Relaxed structures: Hf2ZrS6

Sheets with different numbers of (001) layers were taken from layered Hf2ZrS6, stacked as in the bulk. Indices refer to the conventional cell of the ordered crystal (C2/m). On the hexagonal axes of the simpler crystal in which Zr and Hf aren't told apart, (001) is of the type {0001}. Each sheet stands free in vacuum, and its atoms and in-plane lattice relaxed.

Hf2ZrS6 (C2/m), relaxed in PBE+D3(BJ) (GPAW):
{"group": "C2/m", "cell": {"a": 18.777, "b": 3.616, "c": 5.741, "beta": 90.02}, "sites": [["Hf", "4i", 0.1669, 0, 0.9997], ["S", "4i", 0.0563, 0, 0.2544], ["S", "4i", 0.1117, 0.5, 0.7459], ["S", "4i", 0.2221, 0.5, 0.2534], ["Zr", "2b", 0, 0.5, 0]]}

A sheet of Hf2ZrS6 (C2/m), 2 layers, relaxed in PBE+D3(BJ) (GPAW):
18
Lattice="9.5762 -0.0001 0 -0.6848 3.5564 0 0 0 21.6645" pbc="T T F"
S 5.132 0.988 6.486
S 1.72 2.175 6.484
S 7.852 3.356 6.485
Hf 3.081 0.593 7.941
Zr 9.233 1.778 7.949
Hf 5.809 2.963 7.946
S 1.041 0.2 9.406
S 7.167 1.38 9.404
S 3.758 2.568 9.398
S 5.131 0.988 12.267
S 1.722 2.176 12.261
S 7.849 3.355 12.259
Hf 3.08 0.593 13.719
Zr -0.343 1.778 13.715
Hf 5.808 2.963 13.724
S 1.038 0.2 15.179
S 7.17 1.381 15.181
S 3.757 2.568 15.179
